NbVC (C2/m)

The starting structure is that of Nb2C (P-3m1), with 1/2 of the Nb replaced by V in one ordered arrangement.

Our DFT code relaxed the cell in r2SCAN, with our DFT code's soft PAW datasets, plane waves to 500 eV, Gaussian smearing of 0.1 eV. That geometry also served for the hybrid HSE06 (our DFT code). A copy was also relaxed with PBEsol (our DFT code) and the machine-learned potential PET-OMAD-S.

Computing times, on virtual CPUs of a shared AMD EPYC server
Method | k-points | One run
r2SCAN (our DFT code) | 12×7×12 | 68 s on 1 CPU
r2SCAN (VASP) | 12×7×12 | not given
PBEsol (our DFT code) | 12×7×12 | 41 s on 1 CPU
r2SCAN+D3(BJ)-ATM (our DFT code) | 12×7×12 | 48 s on 1 CPU
HSE06 (our DFT code) | 11×7×11 | 56 s on 8 CPUs
HISS (our DFT code) | 11×7×11 | 48 s on 8 CPUs
PET-OMAD-S | n/a | under 1 s on 1 CPU
One run is the wall time to compute the 6-atom cell from scratch, at fixed geometry with those k-points, plus any analysis of its bands, orbitals and charges, which differs between methods.

The formation energy's elemental references include diamond-cubic C. HSE06 tends to make a metal's bands too wide and its moments too large, so a GGA is often nearer to measurement. The density of states is a broadened average over interpolated bands, and can be 20% or more from the value at the Fermi level itself.

data_NbVC
_symmetry_space_group_name_H-M 'C2/m'
_symmetry_Int_Tables_number 12
_cell_length_a 10.777
_cell_length_b 3.018
_cell_length_c 5.225
_cell_angle_alpha 90
_cell_angle_beta 117.05
_cell_angle_gamma 90
loop_
_atom_site_label
_atom_site_fract_x
_atom_site_fract_y
_atom_site_fract_z
C1 0 0 0
C2 0 0.5 0.5
V1 0.6189 0 0.2771
Nb1 0.1298 0 0.7865

Method | Formation energy (eV/atom) | Volume per atom (Å³) | Density of states at E_F (states/eV per atom) | Highest phonon at Γ (cm⁻¹)
r2SCAN | −0.522 | 12.61 | 0.46 | n/a
HSE06 | n/a | n/a | 0.25 | n/a
PBEsol | −0.463 | 12.35 | 0.60 | 719
PET-OMAD-S | −0.474 | 12.32 | n/a | 704

It has no band gap in r2SCAN, and the states at the Fermi level are mainly V d and Nb d. It has none in HSE06 or HISS either.

At 0 K, PBEsol finds it unstable against strain.